Relaxed structures: CeO2

The amount of C in CeO2 was varied, by putting it in place of one O atom in cells of 60, 39 and 24 atoms. In each cell the atoms and the lattice relaxed.

C substituting for O in CeO2 (Fm-3m), 2.5% C, spin-polarized, relaxed in PBEsol (our DFT code):
{"group": "I-4", "cell": {"a": 12.078, "c": 10.842}, "sites": [["C", "2c", 0, 0.5, 0.25], ["Ce", "8g", 0.0494, 0.8505, 0.8738], ["Ce", "8g", 0.0498, 0.8494, 0.3755], ["Ce", "8g", 0.0501, 0.3501, 0.6256], ["Ce", "8g", 0.0513, 0.3463, 0.1182], ["Ce", "8g", 0.248, 0.2505, 0.3735], ["O", "2a", 0, 0, 0], ["O", "2b", 0, 0, 0.5], ["O", "2d", 0, 0.5, 0.75], ["O", "4e", 0, 0, 0.2506], ["O", "4f", 0, 0.5, 0.5037], ["O", "8g", 0.0986, 0.6968, 0.2505], ["O", "8g", 0.0993, 0.2005, 0.4993], ["O", "8g", 0.0993, 0.7003, 0.7502], ["O", "8g", 0.1001, 0.1983, 0.2492], ["O", "8g", 0.1002, 0.1991, 0.9983], ["O", "8g", 0.1006, 0.701, 0.9985], ["O", "8g", 0.1011, 0.7016, 0.5021], ["O", "8g", 0.1019, 0.1993, 0.7492]]}

C substituting for O in CeO2 (Fm-3m), 2.5% C, spin-polarized, relaxed in r2SCAN (our DFT code):
{"group": "I-4", "cell": {"a": 12.169, "c": 10.923}, "sites": [["C", "2c", 0, 0.5, 0.25], ["Ce", "8g", 0.0493, 0.8505, 0.8737], ["Ce", "8g", 0.05, 0.8494, 0.3755], ["Ce", "8g", 0.05, 0.3502, 0.6256], ["Ce", "8g", 0.0514, 0.3458, 0.1176], ["Ce", "8g", 0.2479, 0.2506, 0.3732], ["O", "2a", 0, 0, 0], ["O", "2b", 0, 0, 0.5], ["O", "2d", 0, 0.5, 0.75], ["O", "4e", 0, 0, 0.2505], ["O", "4f", 0, 0.5, 0.5043], ["O", "8g", 0.099, 0.6976, 0.2505], ["O", "8g", 0.0991, 0.2007, 0.4989], ["O", "8g", 0.0993, 0.7002, 0.7503], ["O", "8g", 0.1001, 0.1991, 0.9982], ["O", "8g", 0.1002, 0.1982, 0.2489], ["O", "8g", 0.1004, 0.7011, 0.9986], ["O", "8g", 0.1014, 0.7015, 0.5021], ["O", "8g", 0.1016, 0.1994, 0.749]]}

C substituting for O in CeO2 (Fm-3m), 3.85% C, spin-polarized, relaxed in PBEsol (our DFT code):
{"group": "R3", "cell": {"a": 13.798, "c": 9.382}, "sites": [["C", "3a", 0, 0, 0.7481], ["Ce", "3a", 0, 0, 0.0091], ["Ce", "9b", 0.0271, 0.5896, 0.665], ["Ce", "9b", 0.0505, 0.1795, 0.3352], ["Ce", "9b", 0.1029, 0.3592, 0.6667], ["Ce", "9b", 0.1853, 0.1324, 0.6624], ["O", "3a", 0, 0, 0.2543], ["O", "9b", 0.0231, 0.589, 0.4154], ["O", "9b", 0.0262, 0.5901, 0.9165], ["O", "9b", 0.0508, 0.18, 0.0868], ["O", "9b", 0.0513, 0.18, 0.5854], ["O", "9b", 0.101, 0.3567, 0.4165], ["O", "9b", 0.1022, 0.3574, 0.9165], ["O", "9b", 0.1779, 0.1275, 0.9145], ["O", "9b", 0.181, 0.1291, 0.4153]]}

C substituting for O in CeO2 (Fm-3m), 3.85% C, spin-polarized, relaxed in r2SCAN (our DFT code):
{"group": "R3", "cell": {"a": 13.904, "c": 9.455}, "sites": [["C", "3a", 0, 0, 0.7503], ["Ce", "3a", 0, 0, 0.0101], ["Ce", "9b", 0.0274, 0.5897, 0.6649], ["Ce", "9b", 0.0503, 0.1796, 0.3353], ["Ce", "9b", 0.103, 0.3592, 0.6665], ["Ce", "9b", 0.186, 0.1329, 0.6618], ["O", "3a", 0, 0, 0.2547], ["O", "9b", 0.0234, 0.5893, 0.4153], ["O", "9b", 0.0262, 0.5902, 0.9165], ["O", "9b", 0.0508, 0.18, 0.0872], ["O", "9b", 0.0515, 0.1803, 0.5849], ["O", "9b", 0.1011, 0.3567, 0.4159], ["O", "9b", 0.1021, 0.3569, 0.9163], ["O", "9b", 0.1788, 0.1281, 0.915], ["O", "9b", 0.1812, 0.1292, 0.4154]]}

C substituting for O in CeO2 (Fm-3m), 6.25% C, spin-polarized, relaxed in PBEsol (our DFT code):
{"group": "F-43m", "cell": {"a": 10.844}, "sites": [["C", "4a", 0, 0, 0], ["Ce", "16e", 0.1252, 0.1252, 0.6252], ["Ce", "16e", 0.1276, 0.1276, 0.1276], ["O", "4b", 0, 0, 0.5], ["O", "4c", 0.25, 0.25, 0.25], ["O", "4d", 0.25, 0.25, 0.75], ["O", "24f", 0, 0, 0.249], ["O", "24g", 0.0002, 0.25, 0.75]]}

C substituting for O in CeO2 (Fm-3m), 6.25% C, spin-polarized, relaxed in PBEsol+D3(BJ) (GPAW):
{"group": "F-43m", "cell": {"a": 10.799}, "sites": [["C", "4a", 0, 0, 0], ["Ce", "16e", 0.1252, 0.1252, 0.6252], ["Ce", "16e", 0.1275, 0.1275, 0.1275], ["O", "4b", 0, 0, 0.5], ["O", "4c", 0.25, 0.25, 0.25], ["O", "4d", 0.25, 0.25, 0.75], ["O", "24f", 0, 0, 0.249], ["O", "24g", 0.0003, 0.25, 0.75]]}

C substituting for O in CeO2 (Fm-3m), 6.25% C, spin-polarized, relaxed in r2SCAN (our DFT code):
{"group": "F-43m", "cell": {"a": 10.932}, "sites": [["C", "4a", 0, 0, 0], ["Ce", "16e", 0.1251, 0.1251, 0.6251], ["Ce", "16e", 0.1281, 0.1281, 0.1281], ["O", "4b", 0, 0, 0.5], ["O", "4c", 0.25, 0.25, 0.25], ["O", "4d", 0.25, 0.25, 0.75], ["O", "24f", 0, 0, 0.2494], ["O", "24g", 0.0002, 0.25, 0.25]]}
